Relaxed structures: CoAuSb4

In CoAuSb4, every Sb atom was replaced by P, As or Sn. Each began in the structure of CoAuSb4, and the atoms and the lattice relaxed within its symmetry.

CoAuSb4 (C2/m), unstable to distortion according to a learned potential, relaxed in rev-vdW-DF2 (VASP):
{"group": "C2/m", "cell": {"a": 12.658, "b": 3.09, "c": 7.333, "beta": 106.98}, "sites": [["Au", "2a", 0, 0, 0], ["Co", "2c", 0, 0, 0.5], ["Sb", "4i", 0.1313, 0.5, 0.35], ["Sb", "4i", 0.133, 0.5, 0.7849]]}
